Relaxed structures: RuIr3O8

In RuIr3O8, one Ir atom in 6 (site 1 of 2) was replaced by Nb, In or Ta. All runs used one cell of 24 atoms, in which the atoms and the lattice relaxed.

RuIr3O8 (Cmmm), relaxed in r2SCAN (VASP):
{"group": "Cmmm", "cell": {"a": 6.361, "b": 6.368, "c": 6.325}, "sites": [["Ir", "2a", 0, 0, 0], ["Ir", "4l", 0, 0.5, 0.2506], ["O", "4g", 0.1915, 0.5, 0], ["O", "4h", 0.1942, 0.5, 0.5], ["O", "8n", 0, 0.1911, 0.252], ["Ru", "2d", 0, 0, 0.5]]}

Nb substituting for Ir (site 1 of 2) in RuIr3O8 (Cmmm), 1 in 6, relaxed in r2SCAN (VASP):
24
Lattice="0 6.4518 0 6.4087 0 0 -3.2043 -3.2259 -6.2938" pbc="T T T"
O 0 -1.981 -6.256
O 3.204 -1.247 -6.289
O 3.204 1.247 -6.289
O 0 1.981 -6.256
O -1.228 0 -4.705
O 1.228 0 -4.705
Ir 3.204 0 -4.716
O -1.978 3.226 -4.718
Nb 0 3.226 -4.705
O 1.978 3.226 -4.718
O 3.204 -1.266 -3.154
O 3.204 1.266 -3.154
O 0 1.962 -3.181
O 0 4.49 -3.181
Ru 0 0 -3.141
Ru 3.204 3.226 -3.13
O 1.232 0 -1.599
Ir 3.204 0 -1.586
O 5.177 0 -1.599
Ir 0 3.226 -1.569
O 1.971 3.226 -1.576
O 4.437 3.226 -1.576
Ir 0 0 -0.015
Ir 3.204 3.226 -0.001

Nb substituting for Ir (site 1 of 2) in RuIr3O8 (Cmmm), 1 in 6, relaxed in PBE (VASP):
24
Lattice="0 6.5043 0 6.4586 0 0 -3.2293 -3.2522 -6.3111" pbc="T T T"
O 0 -1.992 -6.27
O 3.229 -1.258 -6.307
O 3.229 1.258 -6.307
O 0 1.992 -6.27
O -1.239 0 -4.719
O 1.239 0 -4.719
Ir 3.229 0 -4.729
O -1.994 3.252 -4.732
Nb 0 3.252 -4.713
O 1.994 3.252 -4.732
O 3.229 -1.273 -3.162
O 3.229 1.273 -3.162
O 0 1.973 -3.193
O 0 4.531 -3.193
Ru 0 0 -3.149
Ru 3.229 3.252 -3.142
O 1.243 0 -1.601
Ir 3.229 0 -1.585
O 5.215 0 -1.601
Ir 0 3.252 -1.579
O 1.985 3.252 -1.583
O 4.473 3.252 -1.583
Ir 0 0 -0.014
Ir 3.229 3.252 -0.003

In substituting for Ir (site 1 of 2) in RuIr3O8 (Cmmm), 1 in 6, relaxed in r2SCAN (VASP):
24
Lattice="0 6.3991 0 6.4341 0 0 -3.217 -3.1996 -6.3702" pbc="T T T"
O 3.217 -1.237 -6.36
O 3.217 1.237 -6.36
Ir 3.217 3.2 -6.363
O -1.22 0 -4.77
O 1.22 0 -4.77
Ir 3.217 0 -4.775
O -2.058 3.2 -4.765
In 0 3.2 -4.768
O 2.058 3.2 -4.765
O 3.217 -1.252 -3.198
Ru 0 0 -3.153
O 3.217 1.252 -3.198
Ru 3.217 3.2 -3.2
O 0 1.911 -3.081
O 0 4.489 -3.081
O 1.231 0 -1.608
Ir 3.217 0 -1.625
O 5.203 0 -1.608
Ir 0 3.2 -1.564
O 1.987 3.2 -1.605
O 4.447 3.2 -1.605
O 3.217 1.26 -0.091
O 3.217 5.139 -0.091
Ir 3.217 3.2 -0.039

In substituting for Ir (site 1 of 2) in RuIr3O8 (Cmmm), 1 in 6, relaxed in PBE (VASP):
24
Lattice="0 6.4503 0 6.4875 0 0 -3.2437 -3.2252 -6.4012" pbc="T T T"
O 3.244 -1.247 -6.391
O 3.244 1.247 -6.391
Ir 3.244 3.225 -6.393
O -1.231 0 -4.794
O 1.231 0 -4.794
Ir 3.244 0 -4.798
O -2.081 3.225 -4.789
In 0 3.225 -4.791
O 2.081 3.225 -4.789
O 3.244 -1.258 -3.214
Ru 0 0 -3.166
O 3.244 1.258 -3.214
Ru 3.244 3.225 -3.216
O 0 1.927 -3.09
O 0 4.523 -3.09
O 1.242 0 -1.614
Ir 3.244 0 -1.635
O 5.246 0 -1.614
Ir 0 3.225 -1.57
O 2.003 3.225 -1.614
O 4.484 3.225 -1.614
O 3.244 1.272 -0.097
O 3.244 5.179 -0.097
Ir 3.244 3.225 -0.041

Ta substituting for Ir (site 1 of 2) in RuIr3O8 (Cmmm), 1 in 6, relaxed in r2SCAN (VASP):
24
Lattice="0 6.4577 0 6.4076 0 0 -3.2038 -3.2289 -6.2956" pbc="T T T"
O 0 -1.982 -6.256
O 3.204 -1.248 -6.29
O 3.204 1.248 -6.29
O 0 1.982 -6.256
O -1.228 0 -4.706
O 1.228 0 -4.706
Ir 3.204 0 -4.717
O -1.975 3.229 -4.719
Ta 0 3.229 -4.711
O 1.975 3.229 -4.719
O 3.204 -1.267 -3.155
O 3.204 1.267 -3.155
O 0 1.966 -3.184
O 0 4.492 -3.184
Ru 0 0 -3.143
Ru 3.204 3.229 -3.126
O 1.231 0 -1.601
Ir 3.204 0 -1.588
O 5.176 0 -1.601
Ir 0 3.229 -1.568
O 1.971 3.229 -1.575
O 4.437 3.229 -1.575
Ir 0 0 -0.018
Ir 3.204 3.229 0

Ta substituting for Ir (site 1 of 2) in RuIr3O8 (Cmmm), 1 in 6, relaxed in PBE (VASP):
24
Lattice="0 6.5101 0 6.4573 0 0 -3.2287 -3.255 -6.3158" pbc="T T T"
O 0 -1.993 -6.275
O 3.229 -1.259 -6.311
O 3.229 1.259 -6.311
O 0 1.993 -6.275
O -1.239 0 -4.722
O 1.239 0 -4.722
Ir 3.229 0 -4.732
O -1.991 3.255 -4.735
Ta 0 3.255 -4.723
O 1.991 3.255 -4.735
O 3.229 -1.275 -3.165
Ru 0 0 -3.153
O 3.229 1.275 -3.165
O 0 1.978 -3.194
O 0 4.532 -3.194
Ru 3.229 3.255 -3.139
O 1.242 0 -1.605
Ir 3.229 0 -1.589
O 5.215 0 -1.605
Ir 0 3.255 -1.576
O 1.985 3.255 -1.581
O 4.472 3.255 -1.581
Ir 0 0 -0.017
Ir 3.229 3.255 -0.001
